Monoclinic IrRh2P3I5Cl from first principles

This crystal was derived from RhPCl2 (P3m1) by replacing 83.3% of the Cl by I in an ordered pattern, then replacing 33.3% of the Rh by Ir in an ordered pattern.

Method
We optimised the atoms and lattice with plane-wave r2SCAN+D3(BJ) in our DFT code, keeping the symmetry. For comparison we relaxed it with the hybrid HSE06+D3(BJ) (VASP) and rVV10 (our DFT code).

Computing times, on virtual CPUs of a shared AMD EPYC server
Method | k-points | One run
r2SCAN+D3(BJ) (our DFT code) | 4×4×3 | 1.7 min on 1 CPU
r2SCAN+D3(BJ) (VASP) | 4×4×3 | not given
rVV10 (our DFT code) | 4×4×3 | 64 s on 1 CPU
r2SCAN+rVV10 (VASP) | 4×4×3 | not given
HISS (our DFT code) | 2×2×2 | 78 s on 1 CPU
HSE06+D3(BJ) (VASP) | 3×3×2 | not given
One run is the wall time to compute the 12-atom cell from scratch, at fixed geometry with those k-points, plus any analysis of its bands, orbitals and charges, which differs between methods. Semilocal runs correct the energies, forces and stresses of HSE06+D3(BJ) (VASP) for a coarse k-mesh, and a single run's time leaves them out.

Spin-orbit coupling is left out of the properties listed below, though the crystal holds I and Ir. The formation energy's elemental references include the I2 molecule and orthorhombic P. HSE06+D3(BJ) (VASP): In tests on layered crystals, this functional made a layer's own lattice about 1% too small, and put the layers about 3% too close. The HSE06+D3(BJ) k-mesh is coarse, which can put its gap about 0.1 eV off.

Structure
The crystal is monoclinic, Cm (No. 8), with a = 6.387 Å, b = 11.067 Å, c = 8.440 Å, β = 90.1°. Its sites are P 2a (0.328, 0, 0.886), 4b (0.335, 0.3328, 0.885); I 2a (0.332, 0, 0.601), 4b (0.333, 0.3335, 0.600), 4b (0.167, 0.1657, 0.214); Cl 2a (0.671, 0, 0.177); Ir 2a (0.998, 0, 0.001); Rh 4b (0.001, 0.3343, 0.001).

Properties
Property | r2SCAN+D3(BJ) | HSE06+D3(BJ) | rVV10
Band gap (eV) | 0.16 | 0.67 | 0.00
Formation energy (eV/atom) | −0.543 | −0.639 | −0.530
Volume per atom (Å³) | 24.86 | 23.56 | 25.72
Bulk modulus (GPa) | n/a | n/a | 41
Shear modulus (GPa) | n/a | n/a | 17

The r2SCAN+D3(BJ) gap is so narrow that the bands may be crossed or inverted. VdW-DF2 in the program VASP disagrees on the volume per atom, giving 28.17 Å³. The hybrid HISS in our DFT code disagrees on the band gap, giving 0.94 eV.

Stability
At 0 K, r2SCAN+D3(BJ) finds no imaginary vibration at the zone centre.